Relaxed structures: WMoS2Te2

A uniaxial stress strained WMoS2Te2 along [010]. Positive strain is tensile. Indices refer to the conventional cell of the ordered crystal (Pm). The atoms and the rest of the lattice relaxed, so that the only stress is the imposed one.

WMoS2Te2 (Pm), -1.6% uniaxial strain along [010], relaxed in PBE+D3(BJ) (GPAW):
{"group": "Pm", "cell": {"a": 6.033, "b": 3.224, "c": 13.13, "beta": 92.24}, "sites": [["Mo", "1a", 0.9713, 0, 0.0258], ["Mo", "1b", 0.0127, 0.5, 0.5116], ["S", "1a", 0.5953, 0, 0.1189], ["S", "1a", 0.914, 0, 0.6354], ["S", "1b", 0.1085, 0.5, 0.1479], ["S", "1b", 0.7367, 0.5, 0.9264], ["Te", "1a", 0.2277, 0, 0.8624], ["Te", "1a", 0.2538, 0, 0.3825], ["Te", "1b", 0.4128, 0.5, 0.6269], ["Te", "1b", 0.742, 0.5, 0.3397], ["W", "1a", 0.6483, 0, 0.4957], ["W", "1b", 0.3769, 0.5, 0.0173]]}

WMoS2Te2 (Pm), -0.8% uniaxial strain along [010], relaxed in PBE+D3(BJ) (GPAW):
{"group": "Pm", "cell": {"a": 6.02, "b": 3.25, "c": 13.091, "beta": 92.23}, "sites": [["Mo", "1a", 0.9731, 0, 0.0262], ["Mo", "1b", 0.0109, 0.5, 0.5117], ["S", "1a", 0.5965, 0, 0.1187], ["S", "1a", 0.9132, 0, 0.6355], ["S", "1b", 0.1097, 0.5, 0.1482], ["S", "1b", 0.7394, 0.5, 0.9264], ["Te", "1a", 0.2303, 0, 0.8623], ["Te", "1a", 0.2511, 0, 0.383], ["Te", "1b", 0.4116, 0.5, 0.6264], ["Te", "1b", 0.739, 0.5, 0.3395], ["W", "1a", 0.6468, 0, 0.4955], ["W", "1b", 0.3784, 0.5, 0.0171]]}

WMoS2Te2 (Pm), +0.8% uniaxial strain along [010], relaxed in PBE+D3(BJ) (GPAW):
{"group": "Pm", "cell": {"a": 5.997, "b": 3.302, "c": 12.995, "beta": 92.18}, "sites": [["Mo", "1a", 0.9778, 0, 0.0264], ["Mo", "1b", 0.0057, 0.5, 0.5125], ["S", "1a", 0.6001, 0, 0.1181], ["S", "1a", 0.9094, 0, 0.6366], ["S", "1b", 0.1133, 0.5, 0.1483], ["S", "1b", 0.7462, 0.5, 0.9258], ["Te", "1a", 0.2368, 0, 0.8617], ["Te", "1a", 0.2443, 0, 0.3838], ["Te", "1b", 0.4081, 0.5, 0.6263], ["Te", "1b", 0.733, 0.5, 0.3394], ["W", "1a", 0.6426, 0, 0.4955], ["W", "1b", 0.3829, 0.5, 0.0162]]}

WMoS2Te2 (Pm), +1.6% uniaxial strain along [010], relaxed in PBE+D3(BJ) (GPAW):
{"group": "Pm", "cell": {"a": 5.984, "b": 3.329, "c": 12.948, "beta": 92.17}, "sites": [["Mo", "1a", 0.9797, 0, 0.0265], ["Mo", "1b", 0.0036, 0.5, 0.5129], ["S", "1a", 0.6016, 0, 0.1178], ["S", "1a", 0.9078, 0, 0.6371], ["S", "1b", 0.1146, 0.5, 0.1483], ["S", "1b", 0.749, 0.5, 0.9255], ["Te", "1a", 0.2397, 0, 0.8613], ["Te", "1a", 0.241, 0, 0.3842], ["Te", "1b", 0.4072, 0.5, 0.6263], ["Te", "1b", 0.7304, 0.5, 0.3394], ["W", "1a", 0.6408, 0, 0.4955], ["W", "1b", 0.3847, 0.5, 0.0158]]}

WMoS2Te2 (Pm), +1.6% uniaxial strain along [010], other dimensions held, relaxed in PBE+D3(BJ) (GPAW):
{"group": "Pm", "cell": {"a": 6.008, "b": 3.329, "c": 13.045, "beta": 92.22}, "sites": [["Mo", "1a", 0.9796, 0, 0.0268], ["Mo", "1b", 0.0037, 0.5, 0.5122], ["S", "1a", 0.6011, 0, 0.1175], ["S", "1a", 0.9087, 0, 0.6354], ["S", "1b", 0.1146, 0.5, 0.1478], ["S", "1b", 0.7481, 0.5, 0.9272], ["Te", "1a", 0.2387, 0, 0.8628], ["Te", "1a", 0.242, 0, 0.3847], ["Te", "1b", 0.407, 0.5, 0.6248], ["Te", "1b", 0.7307, 0.5, 0.34], ["W", "1a", 0.6415, 0, 0.4951], ["W", "1b", 0.3842, 0.5, 0.0163]]}
